Relaxed structures: Pd2Ir2GeSi

In Pd2Ir2GeSi, every Ir atom was replaced by Co, Ru or Pt. Each began in the structure of Pd2Ir2GeSi, and the atoms and the lattice relaxed within its symmetry.

Pd2Ir2GeSi (P-6m2), unstable to distortion according to a learned potential, relaxed in LDA (our DFT code):
{"group": "P-6m2", "cell": {"a": 4.147, "c": 5.507}, "sites": [["Ge", "1c", "1/3", "2/3", 0], ["Ir", "2g", 0, 0, 0.2539], ["Pd", "1d", "1/3", "2/3", 0.5], ["Pd", "1e", "2/3", "1/3", 0], ["Si", "1f", "2/3", "1/3", 0.5]]}

Pd2Co2GeSi (P-6m2), spin-polarized, not the ground state, unstable to distortion according to a learned potential, relaxed in LDA (our DFT code):
{"group": "P-6m2", "cell": {"a": 4.072, "c": 5.147}, "sites": [["Co", "2g", 0, 0, 0.2548], ["Ge", "1c", "1/3", "2/3", 0], ["Pd", "1d", "1/3", "2/3", 0.5], ["Pd", "1e", "2/3", "1/3", 0], ["Si", "1f", "2/3", "1/3", 0.5]]}

Pd2Ru2GeSi (P-6m2), unstable to distortion according to a learned potential, relaxed in LDA (our DFT code):
{"group": "P-6m2", "cell": {"a": 4.136, "c": 5.434}, "sites": [["Ge", "1c", "1/3", "2/3", 0], ["Pd", "1d", "1/3", "2/3", 0.5], ["Pd", "1e", "2/3", "1/3", 0], ["Ru", "2g", 0, 0, 0.2543], ["Si", "1f", "2/3", "1/3", 0.5]]}

Pd2Ru2GeSi (P-6m2), unstable to distortion according to a learned potential, relaxed in r2SCAN (our DFT code):
{"group": "P-6m2", "cell": {"a": 4.186, "c": 5.489}, "sites": [["Ge", "1c", "1/3", "2/3", 0], ["Pd", "1d", "1/3", "2/3", 0.5], ["Pd", "1e", "2/3", "1/3", 0], ["Ru", "2g", 0, 0, 0.2554], ["Si", "1f", "2/3", "1/3", 0.5]]}

Pd2Pt2GeSi (P-6m2), unstable to distortion according to a learned potential, relaxed in LDA (our DFT code):
{"group": "P-6m2", "cell": {"a": 4.202, "c": 5.544}, "sites": [["Ge", "1c", "1/3", "2/3", 0], ["Pd", "1d", "1/3", "2/3", 0.5], ["Pd", "1e", "2/3", "1/3", 0], ["Pt", "2g", 0, 0, 0.2537], ["Si", "1f", "2/3", "1/3", 0.5]]}

Pd2Co2GeSi (P-6m2), held on the lattice of Pd2Ir2GeSi, spin-polarized, relaxed in PBEsol (VASP):
{"group": "P-6m2", "cell": {"a": 4.179, "c": 5.536}, "sites": [["Co", "2g", 0, 0, 0.2627], ["Ge", "1c", "1/3", "2/3", 0], ["Pd", "1d", "1/3", "2/3", 0.5], ["Pd", "1e", "2/3", "1/3", 0], ["Si", "1f", "2/3", "1/3", 0.5]]}

Pd2Co2GeSi (P-6m2), held on the lattice of Pd2Ir2GeSi, spin-polarized, relaxed in LDA (our DFT code) (doubtful):
{"group": "P-6m2", "cell": {"a": 4.147, "c": 5.507}, "sites": [["Co", "2g", 0, 0, 0.2606], ["Ge", "1c", "1/3", "2/3", 0], ["Pd", "1d", "1/3", "2/3", 0.5], ["Pd", "1e", "2/3", "1/3", 0], ["Si", "1f", "2/3", "1/3", 0.5]]}
